Relaxed structures from a DFT study of SiGe (F-43m) with B on 0.926% of the Ge sites (2.2×10²⁰ cm⁻³); ordered alloy, periodic array of neutral dopants, at the undoped r2SCAN lattice

They can include metastable forms, forms that only their symmetry keeps from distorting, and reference structures, such as a clean host or a free molecule. Many lattices were held, and may come from another functional.

A doped cell (1 B, 107 Ge and 108 Si atoms), relaxed in r2SCAN on the undoped crystal's lattice:
216
Lattice="16.6404 0 0 0 16.6404 0 0 0 16.6404" pbc="T T T"
B 0 0 0
Ge 5.534 0 0
Ge 11.106 0 0
Ge 2.708 2.708 0.014
Ge 8.32 2.768 0
Ge 0 5.534 0
Ge 5.525 5.525 0.002
Ge 2.768 8.32 0
Ge 8.32 8.32 0
Ge 13.872 8.32 0
Ge 0 11.106 0
Ge 11.116 11.116 0.002
Ge 8.32 13.872 0
Ge 13.932 13.932 0.014
Si 1.205 1.205 1.205
Si 15.435 15.435 1.205
Si 6.927 1.383 1.383
Si 12.498 1.387 1.387
Si 4.121 4.121 1.377
Si 15.253 4.142 1.387
Si 9.711 4.155 1.385
Si 1.383 6.927 1.383
Si 6.924 6.924 1.382
Si 12.485 6.93 1.385
Si 4.155 9.711 1.385
Si 9.717 9.717 1.382
Si 15.257 9.713 1.383
Si 1.387 12.498 1.387
Si 6.93 12.485 1.385
Si 12.52 12.52 1.377
Si 4.142 15.253 1.387
Si 9.713 15.257 1.383
Ge 2.708 0.014 2.708
Ge 0.014 2.708 2.708
Ge 16.626 13.932 2.708
Ge 13.932 16.626 2.708
Ge 8.32 0 2.768
Ge 5.535 2.769 2.769
Ge 11.1 2.769 2.769
Ge 2.769 5.535 2.769
Ge 8.319 5.544 2.769
Ge 13.871 5.54 2.769
Ge 0 8.32 2.768
Ge 5.544 8.319 2.769
Ge 11.096 8.321 2.769
Ge 2.769 11.1 2.769
Ge 8.321 11.096 2.769
Ge 13.872 11.105 2.769
Ge 5.54 13.871 2.769
Ge 11.105 13.872 2.769
Si 4.121 1.377 4.121
Si 15.253 1.387 4.142
Si 1.377 4.121 4.121
Si 15.264 12.52 4.121
Si 1.387 15.253 4.142
Si 12.52 15.264 4.121
Si 9.711 1.385 4.155
Si 6.929 4.155 4.155
Si 12.482 4.158 4.158
Si 4.155 6.929 4.155
Si 9.707 6.933 4.157
Si 15.255 6.93 4.155
Si 1.385 9.711 4.155
Si 6.933 9.707 4.157
Si 12.486 9.712 4.155
Si 4.158 12.482 4.158
Si 9.712 12.486 4.155
Si 6.93 15.255 4.155
Ge 0 0 5.534
Ge 5.525 0.002 5.525
Ge 2.769 2.769 5.535
Ge 8.319 2.769 5.544
Ge 13.871 2.769 5.54
Ge 0.002 5.525 5.525
Ge 5.544 5.544 5.544
Ge 11.096 5.545 5.545
Ge 2.769 8.319 5.544
Ge 8.32 8.32 5.547
Ge 13.871 8.321 5.544
Ge 5.545 11.096 5.545
Ge 11.097 11.097 5.544
Ge 16.638 11.116 5.525
Ge 2.769 13.871 5.54
Ge 8.321 13.871 5.544
Ge 13.872 13.872 5.535
Ge 11.116 16.638 5.525
Si 1.383 1.383 6.927
Si 6.924 1.382 6.924
Si 12.485 1.385 6.93
Si 4.155 4.155 6.929
Si 9.707 4.157 6.933
Si 15.255 4.155 6.93
Si 1.382 6.924 6.924
Si 6.932 6.932 6.932
Si 12.483 6.933 6.933
Si 4.157 9.707 6.933
Si 9.709 9.709 6.932
Si 15.258 9.717 6.924
Si 1.385 12.485 6.93
Si 6.933 12.483 6.933
Si 12.486 12.486 6.929
Si 4.155 15.255 6.93
Si 9.717 15.258 6.924
Si 15.257 15.257 6.927
Ge 2.768 0 8.32
Ge 8.32 0 8.32
Ge 13.872 0 8.32
Ge 0 2.768 8.32
Ge 5.544 2.769 8.319
Ge 11.096 2.769 8.321
Ge 2.769 5.544 8.319
Ge 8.32 5.547 8.32
Ge 13.871 5.544 8.321
Ge 0 8.32 8.32
Ge 5.547 8.32 8.32
Ge 11.093 8.32 8.32
Ge 2.769 11.096 8.321
Ge 8.32 11.093 8.32
Ge 13.871 11.096 8.319
Ge 0 13.872 8.32
Ge 5.544 13.871 8.321
Ge 11.096 13.871 8.319
Si 4.155 1.385 9.711
Si 9.717 1.382 9.717
Si 15.257 1.383 9.713
Si 1.385 4.155 9.711
Si 6.933 4.157 9.707
Si 12.486 4.155 9.712
Si 4.157 6.933 9.707
Si 9.709 6.932 9.709
Si 15.258 6.924 9.717
Si 1.382 9.717 9.717
Si 6.932 9.709 9.709
Si 12.483 9.707 9.707
Si 4.155 12.486 9.712
Si 9.707 12.483 9.707
Si 15.255 12.485 9.711
Si 1.383 15.257 9.713
Si 6.924 15.258 9.717
Si 12.485 15.255 9.711
Ge 0 0 11.106
Ge 11.116 0.002 11.116
Ge 2.769 2.769 11.1
Ge 8.321 2.769 11.096
Ge 13.872 2.769 11.105
Ge 5.545 5.545 11.096
Ge 11.097 5.544 11.097
Ge 16.638 5.525 11.116
Ge 2.769 8.321 11.096
Ge 8.32 8.32 11.093
Ge 13.871 8.319 11.096
Ge 0.002 11.116 11.116
Ge 5.544 11.097 11.097
Ge 11.096 11.096 11.096
Ge 2.769 13.872 11.105
Ge 8.319 13.871 11.096
Ge 13.871 13.871 11.1
Ge 5.525 16.638 11.116
Si 1.387 1.387 12.498
Si 6.93 1.385 12.485
Si 12.52 1.377 12.52
Si 15.264 4.121 12.52
Si 4.158 4.158 12.482
Si 9.712 4.155 12.486
Si 1.385 6.93 12.485
Si 6.933 6.933 12.483
Si 12.486 6.929 12.486
Si 4.155 9.712 12.486
Si 9.707 9.707 12.483
Si 15.255 9.711 12.485
Si 1.377 12.52 12.52
Si 6.929 12.486 12.486
Si 12.482 12.482 12.482
Si 4.121 15.264 12.52
Si 9.711 15.255 12.485
Si 15.253 15.253 12.498
Ge 8.32 0 13.872
Ge 13.932 0.014 13.932
Ge 16.626 2.708 13.932
Ge 5.54 2.769 13.871
Ge 11.105 2.769 13.872
Ge 2.769 5.54 13.871
Ge 8.321 5.544 13.871
Ge 13.872 5.535 13.872
Ge 0 8.32 13.872
Ge 5.544 8.321 13.871
Ge 11.096 8.319 13.871
Ge 2.769 11.105 13.872
Ge 8.319 11.096 13.871
Ge 13.871 11.1 13.871
Ge 0.014 13.932 13.932
Ge 5.535 13.872 13.872
Ge 11.1 13.871 13.871
Ge 2.708 16.626 13.932
Si 4.142 1.387 15.253
Si 9.713 1.383 15.257
Si 1.387 4.142 15.253
Si 12.52 4.121 15.264
Si 6.93 4.155 15.255
Si 4.155 6.93 15.255
Si 9.717 6.924 15.258
Si 15.257 6.927 15.257
Si 1.383 9.713 15.257
Si 6.924 9.717 15.258
Si 12.485 9.711 15.255
Si 4.121 12.52 15.264
Si 9.711 12.485 15.255
Si 15.253 12.498 15.253
Si 6.927 15.257 15.257
Si 12.498 15.253 15.253
Si 15.435 1.205 15.435
Si 1.205 15.435 15.435
Ge 13.932 2.708 16.626
Ge 11.116 5.525 16.638
Ge 5.525 11.116 16.638
Ge 2.708 13.932 16.626
